Relaxed structures: AuBiPCl

Superlattices of AuBiPCl and AuBiNCl were built with (0001) interfaces. Each has n planes of P and then n of N, and n was varied. Indices refer to the conventional cell of the ordered crystal (R3m). Each stands free: its atoms and lattice relaxed, so the two kinds of layer share one in-plane lattice. The two pure crystals are given unstrained, in the same structure.

AuBiPCl (R3m), unstable to distortion according to a learned potential, relaxed in rVV10:
{"group": "R3m", "cell": {"a": 4.106, "c": 22.042}, "sites": [["Au", "3a", 0, 0, 0.4549], ["Bi", "3a", 0, 0, 0.0291], ["Cl", "3a", 0, 0, 0.6122], ["P", "3a", 0, 0, 0.1538]]}

Au2Bi2PNCl2 (R3m), 2 + 2 superlattice, unstable to distortion according to a learned potential, relaxed in rVV10:
{"group": "R3m", "cell": {"a": 4.058, "c": 84.681}, "sites": [["Au", "3a", 0, 0, 0.1154], ["Au", "3a", 0, 0, 0.3697], ["Au", "3a", 0, 0, 0.6153], ["Au", "3a", 0, 0, 0.8604], ["Bi", "3a", 0, 0, 0.0124], ["Bi", "3a", 0, 0, 0.2578], ["Bi", "3a", 0, 0, 0.5036], ["Bi", "3a", 0, 0, 0.758], ["Cl", "3a", 0, 0, 0.1464], ["Cl", "3a", 0, 0, 0.4023], ["Cl", "3a", 0, 0, 0.6578], ["Cl", "3a", 0, 0, 0.9024], ["N", "3a", 0, 0, 0.0379], ["N", "3a", 0, 0, 0.7834], ["P", "3a", 0, 0, 0.2907], ["P", "3a", 0, 0, 0.5364]]}

AuBiNCl (R3m), unstable to distortion according to a learned potential, relaxed in rVV10:
{"group": "R3m", "cell": {"a": 3.575, "c": 23.863}, "sites": [["Au", "3a", 0, 0, 0.4861], ["Bi", "3a", 0, 0, 0.0311], ["Cl", "3a", 0, 0, 0.603], ["N", "3a", 0, 0, 0.1298]]}
